Tetragonal EuCu4P2 from first principles

The starting structure is that of YNi4As2 (P42/mnm), with Y replaced by Eu, As replaced by P, and Ni replaced by Cu.

Method
VASP relaxed the atoms and the lattice in PBE+U, with PBE PAW potentials (P, Cu, Eu), a 520 eV cutoff, Gaussian smearing of 0.1 eV, U = 6 eV on Eu f and 4×4×7 k-points along the computed cell's own vectors. The spins are collinear and spin–orbit coupling is left out, so no moment has an orbital part. An atom's moment is the part within a sphere round it, so the atoms' moments needn't add up to the cell's. In a test, a search of spin orders like the one below ended with antiparallel spins for three in four known antiferromagnets, and with parallel ones for seven in eight ferromagnets.

Computing times, on virtual CPUs of a shared server
Method | k-points | Work | Runs | Total CPU time
PBE+U (VASP) | 4×4×7 | 1 cell of 14 atoms, relaxed | 6 | 61 h
A total includes any relaxation, mostly from another method's geometry, and further runs for band edges, spin states, other properties or references, whose cells and meshes can differ.

The PBE+U formation energy is against the pure elements, each relaxed by the same method, and has no fitted corrections. In a test on known compounds, such values lay typically 0.05 eV per atom from measured enthalpies, and over 0.18 in one case of ten. It doesn't show whether the crystal is stable against other compounds.

Structure
The crystal is tetragonal (P42/mnm). Its 14-atom cell in fractional coordinates:
a, b, c = 7.408, 7.408, 3.85 Å; α, β, γ = 90°, 90°, 90°
P 0.7197 0.7197 0.5
P 0.2803 0.2803 0.5
P 0.2197 0.7803 0
P 0.7803 0.2197 0
Cu 0.5837 0.1615 0.5
Cu 0.4163 0.8385 0.5
Cu 0.0837 0.3385 0
Cu 0.9163 0.6615 0
Cu 0.1615 0.5837 0.5
Cu 0.8385 0.4163 0.5
Cu 0.3385 0.0837 0
Cu 0.6615 0.9163 0
Eu 0.5 0.5 0
Eu 0 0 0.5

Spin moments in μB, in the same order of atoms:
PBE+U: −0.03 −0.03 −0.03 −0.03 0.00 0.00 0.00 0.00 0.00 0.00 0.00 0.00 6.66 6.66

Results
Property | Method and value
Net spin moment of the 14-atom cell | PBE+U gives 13.87 μB
Formation energy | PBE+U gives −0.436 eV/atom
Volume | PBE+U gives 15.09 Å³ per atom

In PBE+U the state given has parallel spins, and no gap or one of under 0.1 eV. Its spins started with sizes of 7 μB on Eu. The crystal was first relaxed from a start with parallel spins, and two other patterns of signs were then tried at that geometry. The first state is the one given. The nearest other had antiparallel spins that cancel, and lay 3 meV per atom of Eu above it. So small a difference leaves the true order open. The relaxation kept the symmetry of the atoms and their starting spins. Any distortions of under 0.02 Å were then averaged out.